Orthorhombic WNiIrCo from first principles

This crystal was built from MoIr2Co (Amm2) by replacing Mo by W, then relaxing it anew from a structure of space group Ama2, then replacing 50% of the Ir by Ni in an ordered pattern.

Method
Structure relaxed by PBEsol in our DFT code. Relaxed separately: the hybrid HSE06 (our DFT code) and the machine-learned potential MACE-MPA-0.

Computing times, on virtual CPUs of a shared AMD EPYC server
Method | k-points | One run
PBEsol (our DFT code) | 8×7×7 | 2.1 min on 1 CPU
v2-sregTM (VASP) | 8×7×7 | not given
r2SCAN (our DFT code) | 8×7×7 | 1.8 min on 1 CPU
HSE06 (our DFT code) | 7×6×6 | 2.6 min on 8 CPUs
MACE-MPA-0 | n/a | under 1 s on 1 CPU
PBEsol+DMFT (w2dynamics) | 8×8×8 | not given
One run is the wall time to compute the 8-atom cell from scratch, at fixed geometry with those k-points, plus any analysis of its bands, orbitals and charges, which differs between methods. DMFT's k-points and times are for primitive cells, which can have fewer atoms, and one run covers its bands and all the iterations of its loop.

HSE06 tends to make a metal's bands too wide and its moments too large, so a GGA is often nearer to measurement. The density of states is a broadened average over interpolated bands, and can be 20% or more from the value at the Fermi level itself. The spins were started parallel, and another order may lie lower.

Structure
The crystal is orthorhombic (Ama2). Its primitive cell in fractional coordinates:
a, b, c = 4.211, 5.231, 5.231 Å; α, β, γ = 119.87°, 90°, 90°
Co 0.75 0.1618 0.3255
Co 0.25 0.3255 0.1618
W 0.75 0.1649 0.8404
W 0.25 0.8404 0.1649
Ni 0.75 0.6507 0.3211
Ni 0.25 0.3211 0.6507
Ir 0.75 0.642 0.8195
Ir 0.25 0.8195 0.642

Properties
Property | PBEsol | HSE06 | MACE-MPA-0
Formation energy (eV/atom) | −0.164 | n/a | −0.154
Spin moment per atom (μB) | 0.09 | 0.49 | n/a
Volume per atom (Å³) | 12.49 | n/a | 12.89
Bulk modulus (GPa) | n/a | n/a | 300
Density of states within 0.4 eV of E_F (states/eV per atom) | 0.88 | 0.42 | n/a

It has no band gap in PBEsol, and the states at the Fermi level are mainly Co d and Ni d. It has none in HSE06 either. Dynamical mean-field theory (PBEsol+DMFT in w2dynamics; U = 7.3 eV and J = 0.88 eV on Co d; U = 8.5 eV and J = 0.93 eV on Ni d) describes the paramagnet at 600 K. Such results depend on U and J. The paramagnet is a Fermi liquid. It has a mass enhancement of 1.4 and no large unscreened d moment.

Stability
At 0 K, r2SCAN in our DFT code finds no imaginary vibration at the zone centre. Its PBEsol energy of mixing from WIr2Co and WNi2Co in the Ama2 structure is +21 meV/atom.